SrCu2SiSe4 (I-42m)

SrCu2SiSe4 was derived from CaCu2SiS4 (I-42m) by replacing S by Se, then replacing Ca by Sr.

The DFT code relaxed the cell in r2SCAN, with the DFT code's soft PAW datasets, plane waves to 500 eV, Gaussian smearing of 0.1 eV. A copy was also relaxed with the hybrid HSE06, PBEsol and the machine-learned potential MACE-MPA-0.

Computing times, on virtual CPUs of a shared AMD EPYC server
Method | k-points | One run
r2SCAN | 9×9×9 | 3.8 min on 1 CPU
PBEsol | 9×9×9 | 2.7 min on 1 CPU
r2SCAN+rVV10 | 9×9×9 | 2.6 min on 1 CPU
HISS | 3×3×3 | 99 s on 1 CPU
HSE06 | 3×3×3 | 94 s on 1 CPU
MACE-MPA-0 | n/a | under 1 s on 1 CPU
One run is the wall time to compute the 8-atom cell from scratch, at fixed geometry with those k-points, plus any analysis of its bands, orbitals and charges, which differs between methods. Semilocal runs correct the energies, forces and stresses of HISS and HSE06 for a coarse k-mesh, and a single run's time leaves them out.

The cell's proportions changed by 23% as it relaxed. The HSE06 k-mesh is coarse, which can put its gap about 0.05 eV off.

The crystal is tetragonal, I-42m (No. 121), with a = 6.560 Å, c = 8.527 Å. Its sites are Si 2b (0, 0, 1/2); Se 8i (0.301, 0.301, 0.157); Sr 2a (0, 0, 0); Cu 4d (0, 1/2, 1/4). Sr has 8 Se at 3.10 to 3.46 Å; Cu has 4 Se at 2.50 Å; Si has 4 Se at 2.28 Å.

Property | r2SCAN | HSE06 | PBEsol | MACE-MPA-0
Band gap (eV) | 1.01 | 1.77 | 0.48 | n/a
Formation energy (eV/atom) | −0.839 | −0.883 | −0.699 | −0.720
Volume per atom (Å³) | 22.93 | 23.23 | 22.22 | 22.94
Bulk modulus (GPa) | n/a | n/a | n/a | 45
Harmonic-mean electron mass (m_e) | 0.196 | 0.195 | n/a | n/a
Harmonic-mean hole mass (m_e) | 0.60 | 0.55 | n/a | n/a
Highest TO phonon at Γ (cm⁻¹) | 414 | n/a | 409 | 380

In r2SCAN the gap is indirect; the valence edge is mainly Se p and Cu d; the conduction edge is mainly Cu s and Se s. The hybrid HISS in a DFT program disagrees on the band gap, giving 2.35 eV.

At 0 K, r2SCAN finds no imaginary vibration at the zone centre.